Relaxed structures: VTiSi4

Films of VTiSi4 with (110) faces were cut to different thicknesses. Each has the bulk's composition, and bare surfaces. Indices refer to the conventional cell of the ordered crystal (F222). The in-plane lattice was held at the bulk's, and all atoms relaxed.

The (110) surface of VTiSi4 (F222), 6.0 Å film, spin-polarized, relaxed in PBEsol (GPAW):
18
Lattice="4.6531 0 0 0 8.4181 0 0 0 18.349" pbc="T T F"
Si 2.174 4 6.584
Si 4.44 6.462 6.595
Ti 1.161 0.034 7.173
V 3.454 2.119 7.422
Si 4.602 4.296 7.71
Si 2.233 6.261 7.748
Si 1.124 2.17 8.378
Si 3.485 8.332 8.414
Ti 2.333 4.242 9.175
V 0.007 6.278 9.175
Si 1.182 8.332 9.936
Si 3.543 2.17 9.971
Si 0.064 4.296 10.639
Si 2.434 6.261 10.601
V 1.213 2.119 10.927
Ti 3.506 0.034 11.176
Si 2.493 4 11.765
Si 0.227 6.462 11.754

The (110) surface of VTiSi4 (F222), 8.1 Å film, relaxed in PBEsol (GPAW):
24
Lattice="4.6531 0 0 0 8.4181 0 0 0 20.3641" pbc="T T F"
Si 2.137 4.005 6.654
Si 4.471 6.447 6.657
Ti 1.206 0.055 7.072
V 3.507 2.128 7.279
Si 4.583 4.28 7.807
Si 2.226 6.249 7.79
Si 3.513 8.359 8.322
Si 1.172 2.141 8.368
Ti 2.296 4.22 9.274
V 4.626 6.295 9.259
Si 1.237 0.002 9.729
Si 3.561 2.119 9.779
Si 4.596 4.211 10.635
Si 2.273 6.328 10.585
Ti 3.537 0.011 11.09
V 1.207 2.086 11.105
Si 2.32 4.15 12.042
Si 0.008 6.35 11.996
Si 1.25 0.071 12.557
Si 3.607 2.04 12.574
V 2.326 6.337 13.085
Ti 4.627 4.264 13.292
Si 1.362 2.238 13.707
Si 3.697 8.214 13.71
